Relaxed structures: PbZrO3

In PbZrO3 at 5 GPa, every Pb atom was replaced by Sr, Sn or Ba. Each began in the structure of PbZrO3, and the atoms and the lattice relaxed at 5 GPa within its symmetry.

PbZrO3 (Pm-3m), at 5 GPa, relaxed in PBEsol (GPAW):
{"group": "Pm-3m", "cell": {"a": 4.096}, "sites": [["O", "3c", 0, 0.5, 0.5], ["Pb", "1a", 0, 0, 0], ["Zr", "1b", 0.5, 0.5, 0.5]]}

SrZrO3 (Pm-3m), at 5 GPa, relaxed in PBEsol (GPAW):
{"group": "Pm-3m", "cell": {"a": 4.085}, "sites": [["O", "3c", 0, 0.5, 0.5], ["Sr", "1a", 0, 0, 0], ["Zr", "1b", 0.5, 0.5, 0.5]]}

SnZrO3 (Pm-3m), at 5 GPa, relaxed in PBEsol (GPAW):
{"group": "Pm-3m", "cell": {"a": 4.083}, "sites": [["O", "3c", 0, 0.5, 0.5], ["Sn", "1a", 0, 0, 0], ["Zr", "1b", 0.5, 0.5, 0.5]]}

BaZrO3 (Pm-3m), at 5 GPa, relaxed in PBEsol (GPAW):
{"group": "Pm-3m", "cell": {"a": 4.14}, "sites": [["Ba", "1a", 0, 0, 0], ["O", "3c", 0, 0.5, 0.5], ["Zr", "1b", 0.5, 0.5, 0.5]]}
